Relaxed structures from a DFT study of In on Si's site in Si3N4 (P31c)

They can include metastable forms and reference structures, such as a clean host or a free molecule. Learned potentials proposed many of the starting structures, and made any amorphous part.

A periodic cell (InN48Si35, charge +1), relaxed in DD-RSH-CAM:
84
Lattice="3.8763 -6.7139 5.6197 -7.7525 0 5.6197 -3.8763 -6.7139 -5.6197" pbc="T T T"
N -3.853 -6.688 -4.01
N -2.678 -8.852 -2.64
N -6.337 -6.666 -2.592
N -2.617 -4.561 -2.607
N -1.744 -11.259 -1.435
N -1.168 -6.458 -1.315
N -8.767 -6.333 -1.276
N -4.916 -9.383 -1.225
Si -3.52 -8.317 -1.236
N -3.927 -6.656 -1.204
Si -2.626 -5.53 -1.199
N -1.147 -2.603 -1.247
Si -5.546 -6.116 -1.149
N -5.635 -4.384 -1.128
Si -6.168 -9.586 -0.004
Si -0.877 -7.555 -0.037
Si -7.986 -7.258 -0.009
Si -2.29 -2.878 0.026
N -2.428 -8.541 0.131
Si -5.208 -3.248 0.094
N -6.342 -6.765 0.21
N -2.704 -4.552 0.216
In -2.649 -10.792 0.332
N -5.508 -9.017 1.514
N -8.778 -7.008 1.519
Si 0.298 -11.672 1.637
Si -10.303 -7.819 1.609
Si -5.529 -7.278 1.636
N -1.12 -6.968 1.564
N -5.025 -4.073 1.598
N -1.669 -2.279 1.55
Si -1.605 -0.541 1.645
Si -2.613 -7.771 1.728
N -3.921 -6.675 1.675
Si -3.561 -4.986 1.665
N -1.152 -10.851 1.763
N -3.804 -11.149 2.369
N 0.002 -4.485 2.427
N -7.738 -4.517 2.591
Si -4.095 -12.865 2.805
Si -5.198 -10.138 2.794
Si -7.999 -6.196 2.843
Si -0.209 -6.165 2.771
Si 1.567 -3.838 2.752
Si -1.304 -3.438 2.798
Si -6.179 -3.854 2.86
Si -9.057 -3.46 2.856
N -6.462 -11.304 2.991
Si -2.22 -10.498 2.976
N 1.384 -6.825 2.962
N -6.353 -6.718 3.018
N -2.6 -4.574 3.03
N -6.534 -2.158 3.036
N -2.665 -8.834 3.053
N -4.919 -9.417 4.342
N -0.991 -6.367 4.342
Si 2.256 -6.229 4.328
Si -6.459 -12.257 4.441
N -3.844 -6.706 4.442
Si -5.502 -6.207 4.42
Si -2.54 -5.572 4.443
N -5.567 -4.46 4.383
Si -3.527 -8.4 4.484
Si -7.411 -1.709 4.455
N -3.857 -2.232 5.293
N 0.015 -8.936 5.358
N -7.112 -8.244 5.377
Si -6.048 -9.583 5.647
Si -0.232 -7.26 5.621
Si -5.198 -3.286 5.605
N -6.259 -7.074 5.735
N -6.633 -11.19 5.789
N 1.416 -6.662 5.829
N -2.648 -4.559 5.829
N -6.457 -2.104 5.816
N -2.584 -8.78 5.858
N -5.021 -4.104 7.122
N -5.401 -9.098 7.17
N -1.025 -6.989 7.157
Si -3.551 -5.01 7.245
Si -2.551 -7.824 7.291
Si -5.47 -7.389 7.254
N -3.874 -6.706 7.269
N -3.854 -6.728 10.045

A periodic cell (InN48Si35, net moment 1 μB), relaxed in DD-RSH-CAM:
84
Lattice="3.8763 -6.7139 5.6197 -7.7525 0 5.6197 -3.8763 -6.7139 -5.6197" pbc="T T T"
N -3.852 -6.749 -3.869
N -2.686 -8.918 -2.604
N -6.37 -6.691 -2.582
N -2.542 -4.596 -2.587
N -3.897 -6.667 -1.358
N -5.064 -9.343 -1.311
N -8.796 -6.394 -1.255
N -1.007 -6.38 -1.266
N -1.144 -2.626 -1.264
Si -3.611 -8.421 -1.214
Si -5.563 -6.092 -1.176
Si -2.51 -5.561 -1.172
N -5.651 -4.379 -1.185
In -1.364 -10.065 -0.055
Si -6.176 -9.599 0.003
Si -7.971 -7.265 0
Si -0.167 -7.216 0.01
Si -5.241 -3.245 0.037
Si -2.317 -2.881 -0.006
N -2.823 -8.646 0.212
N -6.319 -6.755 0.208
N -2.701 -4.57 0.208
N -5.587 -9.023 1.546
N -8.76 -7.026 1.549
N -1.049 -7.017 1.514
N -1.694 -2.322 1.53
Si -2.597 -7.792 1.625
Si -5.515 -7.29 1.65
N -3.912 -6.661 1.632
Si -3.58 -4.985 1.65
N -5.026 -4.049 1.554
Si 0.334 -11.694 1.716
Si -10.245 -7.897 1.667
Si -1.682 -0.597 1.663
N -1.142 -10.945 1.784
N -0.04 -4.524 2.437
N -3.883 -11.177 2.519
N -7.718 -4.473 2.506
Si 1.534 -3.906 2.716
Si -4.13 -12.85 2.822
Si -5.227 -10.149 2.822
Si -0.236 -6.211 2.802
Si -7.955 -6.149 2.826
Si -6.166 -3.809 2.815
Si -1.355 -3.472 2.791
Si -9.044 -3.421 2.805
Si -2.323 -10.525 2.882
N -6.501 -11.323 3.039
N -2.68 -8.825 3.017
N 1.356 -6.866 3.014
N -6.316 -6.668 3.034
N -2.634 -4.609 3.025
N -6.557 -2.13 3.034
N 2.175 -4.633 4.077
N -4.979 -9.36 4.35
N -1.029 -6.403 4.349
N -5.537 -4.381 4.322
Si -3.547 -8.401 4.45
Si 2.215 -6.261 4.383
Si -6.459 -12.296 4.479
N -3.87 -6.704 4.461
Si -5.491 -6.11 4.459
Si -2.557 -5.584 4.457
Si -7.421 -1.725 4.476
N -7.564 -8.795 5.229
N -0.009 -8.948 5.326
N -3.861 -2.224 5.303
Si -6.139 -9.579 5.616
Si -0.239 -7.265 5.63
Si -5.19 -3.27 5.591
N -2.614 -8.777 5.845
N 1.424 -6.772 5.835
N -2.675 -4.568 5.839
N -6.469 -2.116 5.842
N -6.592 -11.273 5.858
N -6.297 -6.626 5.876
N -5.484 -9.036 7.133
N -5.031 -4.085 7.096
Si -5.505 -7.304 7.248
N -1.037 -7.002 7.164
Si -2.567 -7.815 7.279
N -3.882 -6.697 7.316
Si -3.57 -4.997 7.274
N -3.874 -6.753 10.171

A periodic cell (InN48Si35, charge -1), relaxed in DD-RSH-CAM:
84
Lattice="3.8763 -6.7139 5.6197 -7.7525 0 5.6197 -3.8763 -6.7139 -5.6197" pbc="T T T"
N -3.852 -6.749 -3.982
N -2.702 -8.892 -2.604
N -6.341 -6.688 -2.584
N -2.555 -4.622 -2.588
N -5.06 -9.329 -1.301
N -8.79 -6.397 -1.259
N -1.021 -6.384 -1.256
N -1.15 -2.628 -1.267
Si -3.611 -8.373 -1.189
N -3.901 -6.659 -1.213
Si -5.525 -6.107 -1.158
Si -2.551 -5.581 -1.154
N -5.647 -4.382 -1.175
In -1.365 -10.079 -0.046
Si -6.178 -9.589 0.002
Si -7.975 -7.26 0.012
Si -0.176 -7.221 0.01
Si -5.233 -3.249 0.038
Si -2.309 -2.879 0.007
N -2.824 -8.679 0.236
N -6.33 -6.748 0.223
N -2.691 -4.561 0.223
N -5.586 -9.023 1.55
N -1.052 -7.016 1.519
N -1.688 -2.308 1.533
Si -10.299 -7.863 1.645
Si -2.601 -7.801 1.633
N -8.772 -7.027 1.551
N -5.026 -4.056 1.556
Si -1.624 -0.565 1.644
Si 0.33 -11.759 1.699
Si -5.515 -7.285 1.657
N -3.909 -6.666 1.689
Si -3.574 -4.99 1.656
N -1.127 -10.95 1.788
N -0.04 -4.51 2.438
N -3.873 -11.181 2.519
N -7.728 -4.478 2.508
Si 1.531 -3.875 2.723
Si -4.1 -12.859 2.828
Si -5.217 -10.153 2.82
Si -7.975 -6.156 2.834
Si -0.235 -6.198 2.8
Si -6.173 -3.818 2.811
Si -1.352 -3.45 2.798
Si -9.068 -3.442 2.811
Si -2.306 -10.537 2.889
N -6.498 -11.318 3.025
N -2.667 -8.833 3.027
N 1.35 -6.865 3.003
N -6.329 -6.673 3.041
N -2.631 -4.598 3.032
N -6.552 -2.138 3.022
N 2.18 -4.624 4.069
N -1.028 -6.402 4.349
N -5.538 -4.382 4.322
N -4.98 -9.361 4.352
Si 2.224 -6.257 4.363
Si -6.463 -12.306 4.458
Si -3.545 -8.405 4.451
N -3.87 -6.705 4.469
Si -5.494 -6.112 4.458
Si -2.556 -5.581 4.457
Si -7.425 -1.719 4.458
N -7.571 -8.801 5.228
N -0.004 -8.946 5.329
N -3.864 -2.219 5.3
Si -6.147 -9.59 5.616
Si -0.225 -7.262 5.631
Si -5.196 -3.261 5.589
N -6.593 -11.279 5.84
N -2.61 -8.781 5.845
N 1.431 -6.762 5.819
N -2.675 -4.562 5.837
N -6.476 -2.119 5.825
N -6.303 -6.628 5.873
N -5.491 -9.046 7.136
N -5.038 -4.076 7.095
Si -5.506 -7.311 7.241
N -1.027 -7 7.166
Si -2.562 -7.812 7.274
N -3.883 -6.697 7.284
Si -3.578 -4.993 7.267
N -3.873 -6.755 10.07

A periodic cell (InN48Si35, charge -2, net moment 1 μB), relaxed in DD-RSH-CAM:
84
Lattice="3.8763 -6.7139 5.6197 -7.7525 0 5.6197 -3.8763 -6.7139 -5.6197" pbc="T T T"
N -3.847 -6.713 -4.001
N -2.699 -8.854 -2.621
N -6.332 -6.679 -2.589
N -2.6 -4.572 -2.618
N -1.603 -11.298 -1.489
N -5.046 -9.27 -1.314
N -8.778 -6.395 -1.257
N -1.027 -6.354 -1.278
N -1.139 -2.62 -1.288
Si -3.561 -8.325 -1.193
N -3.884 -6.626 -1.224
Si -5.506 -6.102 -1.161
Si -2.545 -5.541 -1.188
N -5.608 -4.371 -1.137
Si -6.151 -9.574 -0.004
Si -7.959 -7.252 0.011
Si -0.209 -7.303 -0.03
Si -2.287 -2.862 -0.003
Si -5.211 -3.229 0.066
In -2.728 -10.772 0.231
N -2.792 -8.658 0.224
N -6.309 -6.746 0.217
N -2.681 -4.538 0.211
N -8.757 -7.015 1.541
N -1.038 -6.983 1.509
N -1.663 -2.296 1.524
Si 0.275 -11.688 1.633
N -5.566 -9.013 1.552
Si -10.296 -7.831 1.636
Si -2.555 -7.805 1.625
N -5.002 -4.044 1.575
Si -1.599 -0.555 1.639
Si -5.486 -7.269 1.655
N -3.879 -6.656 1.691
Si -3.542 -4.982 1.654
N -1.211 -10.942 1.755
N -7.732 -4.46 2.501
N 0.018 -4.478 2.492
N -3.847 -11.152 2.6
Si -4.093 -12.848 2.845
Si -5.219 -10.125 2.849
Si -0.21 -6.177 2.778
Si -7.97 -6.143 2.827
Si -6.17 -3.814 2.816
Si 1.609 -3.834 2.793
Si -9.088 -3.421 2.77
Si -1.307 -3.423 2.801
N -6.462 -11.329 3.009
Si -2.254 -10.498 2.957
N 1.376 -6.845 2.989
N -6.312 -6.637 3.022
N -2.591 -4.578 3.024
N -6.531 -2.129 3.012
N -2.655 -8.809 3.052
N -1.022 -6.409 4.327
Si 2.282 -6.235 4.319
N -5.538 -4.368 4.332
N -5.001 -9.33 4.362
Si -2.542 -5.572 4.445
Si -7.408 -1.72 4.445
Si -6.455 -12.284 4.467
Si -3.562 -8.388 4.464
N -3.867 -6.683 4.469
Si -5.502 -6.104 4.467
N -7.669 -8.841 5.175
N 0.012 -8.925 5.345
N -3.847 -2.213 5.309
Si -6.276 -9.567 5.583
Si -0.21 -7.237 5.617
Si -5.186 -3.251 5.603
N -6.556 -11.284 5.839
N -2.597 -8.766 5.849
N 1.465 -6.766 5.793
N -2.666 -4.548 5.822
N -6.461 -2.1 5.82
N -6.323 -6.622 5.859
N -5.52 -9.031 7.105
N -5.006 -4.054 7.116
Si -5.515 -7.306 7.208
N -1.009 -6.973 7.16
Si -2.552 -7.792 7.272
N -3.878 -6.688 7.268
Si -3.556 -4.986 7.26
N -3.839 -6.76 10.044

A periodic cell (InN48Si35, charge -3), relaxed in DD-RSH-CAM:
84
Lattice="3.8763 -6.7139 5.6197 -7.7525 0 5.6197 -3.8763 -6.7139 -5.6197" pbc="T T T"
N -3.838 -6.711 -4.003
N -2.691 -8.85 -2.622
N -6.329 -6.684 -2.592
N -2.606 -4.566 -2.63
N -1.547 -11.289 -1.48
N -5.065 -9.218 -1.334
N -8.787 -6.42 -1.25
N -1.023 -6.336 -1.281
N -1.131 -2.628 -1.292
Si -3.542 -8.323 -1.185
N -3.875 -6.62 -1.229
Si -5.497 -6.099 -1.168
Si -2.547 -5.527 -1.195
N -5.579 -4.368 -1.145
Si -6.125 -9.591 -0.003
Si -7.952 -7.26 0.011
Si -0.215 -7.296 -0.032
Si -2.287 -2.837 -0.002
Si -5.204 -3.224 0.059
In -3.052 -10.88 0.199
N -2.766 -8.66 0.214
N -6.304 -6.741 0.216
N -2.678 -4.523 0.206
N -8.748 -7.02 1.542
N -1.032 -6.974 1.506
N -1.648 -2.306 1.529
Si 0.243 -11.675 1.619
N -5.561 -9.015 1.561
Si -10.292 -7.832 1.635
Si -2.547 -7.816 1.607
Si -3.535 -4.979 1.648
N -4.999 -4.043 1.572
Si -1.587 -0.563 1.636
N -1.248 -10.963 1.721
Si -5.478 -7.269 1.653
N -3.873 -6.652 1.69
N -7.73 -4.456 2.49
N 0.03 -4.479 2.524
N -3.853 -11.155 2.728
Si -0.209 -6.182 2.788
Si -7.968 -6.139 2.822
Si -6.167 -3.813 2.811
Si 1.633 -3.836 2.831
Si -9.093 -3.421 2.766
Si -1.297 -3.42 2.813
Si -4.091 -12.849 2.86
Si -2.249 -10.503 2.939
Si -5.213 -10.123 2.871
N -6.455 -11.33 3.007
N -2.658 -8.81 3.042
N 1.379 -6.842 2.996
N -6.31 -6.63 3.018
N -2.588 -4.575 3.023
N -6.529 -2.131 3.01
N -1.056 -6.465 4.301
Si 2.3 -6.21 4.326
N -5.54 -4.365 4.33
N -5.012 -9.3 4.369
Si -2.541 -5.58 4.439
Si -7.404 -1.719 4.445
Si -6.455 -12.283 4.468
Si -3.556 -8.387 4.457
N -3.87 -6.683 4.468
Si -5.501 -6.103 4.467
N -7.66 -8.824 5.16
N -3.831 -2.22 5.319
N 0.009 -8.91 5.356
Si -6.28 -9.559 5.583
Si -0.192 -7.201 5.62
Si -5.175 -3.253 5.607
N -6.549 -11.277 5.838
N -2.602 -8.77 5.85
N 1.513 -6.844 5.768
N -2.697 -4.555 5.812
N -6.452 -2.102 5.816
N -6.324 -6.611 5.862
N -5.525 -9.025 7.108
N -5.007 -4.049 7.121
Si -5.518 -7.3 7.213
N -1.007 -6.971 7.167
Si -2.548 -7.791 7.27
N -3.877 -6.689 7.268
Si -3.563 -4.984 7.266
N -3.827 -6.763 10.043

A periodic cell (InN48Si35, charge -4, net moment 1 μB), relaxed in DD-RSH-CAM:
84
Lattice="3.8763 -6.7139 5.6197 -7.7525 0 5.6197 -3.8763 -6.7139 -5.6197" pbc="T T T"
N -3.802 -6.732 -3.987
N -2.661 -8.861 -2.615
N -6.313 -6.682 -2.603
N -2.606 -4.567 -2.638
N -1.646 -11.306 -1.41
N -5.074 -9.152 -1.399
N -1.025 -6.334 -1.285
N -1.124 -2.636 -1.3
Si -3.538 -8.328 -1.194
N -3.858 -6.616 -1.22
N -8.751 -6.429 -1.24
Si -5.485 -6.096 -1.171
Si -2.546 -5.508 -1.191
N -5.574 -4.36 -1.154
Si -5.997 -9.681 0.019
Si -7.913 -7.302 0.01
Si -0.218 -7.304 -0.042
Si -2.31 -2.757 -0.011
Si -5.196 -3.199 0.052
In -3.296 -11.002 0.231
N -2.816 -8.728 0.224
N -6.288 -6.729 0.218
N -2.694 -4.485 0.19
N -8.723 -7.038 1.538
N -1.044 -6.998 1.487
N -1.633 -2.334 1.535
Si 0.24 -11.692 1.615
N -5.581 -8.997 1.607
Si -10.26 -7.852 1.637
Si -2.565 -7.844 1.592
Si -3.537 -4.969 1.629
N -5.007 -4.044 1.564
N -1.258 -10.999 1.702
Si -5.478 -7.265 1.657
N -3.868 -6.651 1.68
Si -1.544 -0.603 1.652
N -7.733 -4.464 2.484
N 0.014 -4.496 2.539
N -3.856 -11.161 2.694
Si -0.231 -6.204 2.785
Si -7.967 -6.142 2.816
Si -6.166 -3.828 2.815
Si -9.091 -3.425 2.767
Si -1.311 -3.431 2.811
Si -4.081 -12.866 2.85
Si -2.243 -10.515 2.918
Si -5.223 -10.13 2.873
Si 1.617 -3.854 2.859
N -6.462 -11.347 3.008
N -2.67 -8.828 3.037
N 1.371 -6.845 2.998
N -6.312 -6.617 3.021
N -2.61 -4.576 3.02
N -6.535 -2.155 3.016
N -1.112 -6.501 4.26
Si 2.31 -6.234 4.344
N -5.538 -4.375 4.338
N -5.012 -9.336 4.38
Si -2.576 -5.611 4.418
Si -7.395 -1.733 4.45
Si -6.425 -12.305 4.468
Si -3.563 -8.409 4.458
N -3.9 -6.715 4.454
Si -5.512 -6.109 4.473
N -7.659 -8.83 5.142
N -3.767 -2.262 5.348
N -0.017 -8.845 5.374
Si -6.289 -9.576 5.58
Si -5.127 -3.272 5.622
Si -0.155 -7.047 5.66
N 1.633 -7.019 5.736
N -6.55 -11.293 5.833
N -2.777 -4.61 5.799
N -6.416 -2.111 5.811
N -2.633 -8.794 5.858
N -6.337 -6.62 5.865
N -5.547 -9.038 7.106
Si -5.536 -7.315 7.218
N -1.037 -7.005 7.211
N -5.021 -4.074 7.151
Si -2.562 -7.818 7.275
N -3.9 -6.721 7.279
Si -3.582 -5.02 7.27
N -3.8 -6.768 10.026

A periodic cell (InN48Si35, charge -5), relaxed in DD-RSH-CAM:
84
Lattice="3.8763 -6.7139 5.6197 -7.7525 0 5.6197 -3.8763 -6.7139 -5.6197" pbc="T T T"
N -3.776 -6.74 -3.974
N -2.63 -8.855 -2.607
N -6.306 -6.663 -2.619
N -2.586 -4.565 -2.643
N -5.09 -9.043 -1.453
N -1.685 -11.32 -1.363
N -1.02 -6.322 -1.283
N -1.104 -2.637 -1.313
Si -3.534 -8.307 -1.203
N -3.845 -6.587 -1.216
N -8.729 -6.423 -1.241
Si -5.48 -6.088 -1.176
Si -2.538 -5.476 -1.178
N -5.598 -4.352 -1.164
Si -5.856 -9.763 0.023
Si -7.888 -7.326 0.003
Si -0.222 -7.302 -0.043
Si -5.201 -3.188 0.04
Si -2.304 -2.649 -0.02
In -3.502 -11.083 0.214
N -2.825 -8.723 0.219
N -6.28 -6.713 0.217
N -2.692 -4.437 0.181
N -8.707 -7.037 1.533
N -1.046 -6.994 1.485
N -1.617 -2.351 1.548
Si 0.254 -11.7 1.62
N -5.593 -8.973 1.631
Si -10.234 -7.861 1.636
Si -2.575 -7.838 1.582
Si -3.528 -4.944 1.614
N -5.008 -4.035 1.555
N -1.231 -11.001 1.709
Si -5.476 -7.254 1.655
N -3.865 -6.631 1.676
Si -1.515 -0.629 1.672
N -7.724 -4.461 2.472
N -3.864 -11.16 2.64
N 0.004 -4.493 2.577
Si -4.079 -12.872 2.833
Si -0.251 -6.204 2.802
Si -7.967 -6.136 2.812
Si -6.157 -3.83 2.815
Si -9.078 -3.423 2.765
Si -1.318 -3.418 2.836
Si -2.244 -10.515 2.89
Si -5.23 -10.123 2.864
Si 1.61 -3.855 2.896
N -6.464 -11.35 3.006
N -2.678 -8.83 3.025
N 1.357 -6.847 3.008
N -6.315 -6.607 3.022
N -2.625 -4.56 3.025
N -6.53 -2.162 3.017
N -1.162 -6.516 4.248
N -5.538 -4.375 4.344
N -5.008 -9.362 4.385
N -3.926 -6.734 4.444
Si 2.305 -6.249 4.367
Si -2.609 -5.617 4.411
Si -6.409 -12.31 4.466
Si -3.568 -8.418 4.451
Si -5.522 -6.107 4.476
Si -7.377 -1.735 4.453
N -7.649 -8.825 5.135
N -0.041 -8.822 5.363
N -3.722 -2.278 5.358
Si -6.287 -9.584 5.58
Si -5.078 -3.282 5.633
N 1.708 -7.18 5.713
Si -0.128 -6.984 5.675
N -6.541 -11.299 5.832
N -2.875 -4.641 5.792
N -6.388 -2.115 5.808
N -2.653 -8.801 5.858
N -6.345 -6.616 5.872
N -5.555 -9.04 7.106
Si -5.551 -7.318 7.228
N -1.056 -7.023 7.226
N -5.039 -4.08 7.181
Si -2.573 -7.828 7.275
N -3.917 -6.738 7.294
Si -3.606 -5.034 7.28
N -3.787 -6.767 10.023

A periodic cell (InN48Si35, net moment 1 μB), relaxed in DD-RSH-CAM:
84
Lattice="3.8763 -6.7139 5.6197 -7.7525 0 5.6197 -3.8763 -6.7139 -5.6197" pbc="T T T"
N -3.854 -6.75 -3.981
N -2.69 -8.892 -2.604
N -6.337 -6.683 -2.586
N -2.548 -4.628 -2.584
N -5.054 -9.334 -1.301
N -8.789 -6.396 -1.263
N -1.024 -6.397 -1.269
N -1.153 -2.626 -1.262
Si -3.615 -8.371 -1.2
N -3.904 -6.661 -1.214
Si -5.529 -6.109 -1.155
Si -2.565 -5.582 -1.152
N -5.644 -4.385 -1.169
In -1.477 -10.155 -0.025
Si -6.178 -9.589 -0.003
Si -7.976 -7.262 0.006
Si -0.192 -7.115 0.038
Si -5.234 -3.247 0.04
Si -2.311 -2.881 0.012
N -2.807 -8.659 0.224
N -6.334 -6.747 0.225
N -2.684 -4.566 0.225
N -5.581 -9.023 1.544
N -8.775 -7.025 1.545
N -1.042 -7.034 1.533
N -1.687 -2.311 1.535
Si -10.299 -7.865 1.64
Si -2.614 -7.802 1.64
N -5.027 -4.056 1.556
Si -1.624 -0.571 1.646
Si 0.337 -11.769 1.709
Si -5.518 -7.287 1.652
N -3.912 -6.665 1.689
Si -3.576 -4.988 1.658
N -1.103 -10.918 1.807
N -0.038 -4.516 2.44
N -3.867 -11.18 2.521
N -7.728 -4.474 2.505
Si 1.532 -3.874 2.706
Si -4.097 -12.863 2.826
Si -5.218 -10.16 2.801
Si -7.975 -6.151 2.814
Si -0.233 -6.194 2.823
Si -6.172 -3.81 2.808
Si -1.353 -3.452 2.798
Si -9.066 -3.445 2.832
Si -2.305 -10.537 2.907
N -6.505 -11.309 3.027
N -2.678 -8.834 3.029
N 1.35 -6.868 3.004
N -6.341 -6.694 3.048
N -2.628 -4.602 3.031
N -6.559 -2.136 3.018
N 2.207 -4.633 4.042
N -5.011 -9.338 4.336
N -5.542 -4.38 4.315
Si -6.461 -12.316 4.448
N -1.03 -6.404 4.357
Si 2.232 -6.269 4.362
Si -5.491 -6.102 4.446
Si -3.544 -8.392 4.453
N -3.875 -6.7 4.47
Si -2.556 -5.578 4.459
Si -7.423 -1.723 4.459
N -0.005 -8.945 5.332
N -7.584 -8.808 5.346
N -3.863 -2.22 5.295
Si -6.065 -9.655 5.642
Si -0.222 -7.261 5.635
Si -5.195 -3.259 5.582
N -6.591 -11.29 5.842
N -2.621 -8.785 5.846
N 1.433 -6.752 5.821
N -2.672 -4.561 5.837
N -6.477 -2.121 5.824
N -6.303 -6.629 5.867
N -5.519 -9.044 7.145
N -5.039 -4.081 7.084
Si -5.501 -7.297 7.246
N -1.027 -6.998 7.165
Si -2.56 -7.809 7.274
N -3.883 -6.696 7.282
Si -3.578 -4.991 7.262
N -3.87 -6.759 10.07
